Relaxed structures: CsPbBr3

In CsPbBr3 at 2 GPa, every Cs atom was replaced by K or Rb. Each began in the structure of CsPbBr3, and the atoms and the lattice relaxed at 2 GPa within its symmetry.

KPbBr3 (Pm-3m), at 2 GPa, relaxed in PBE (GPAW):
{"group": "Pm-3m", "cell": {"a": 5.784}, "sites": [["Br", "3d", 0, 0, 0.5], ["K", "1b", 0.5, 0.5, 0.5], ["Pb", "1a", 0, 0, 0]]}
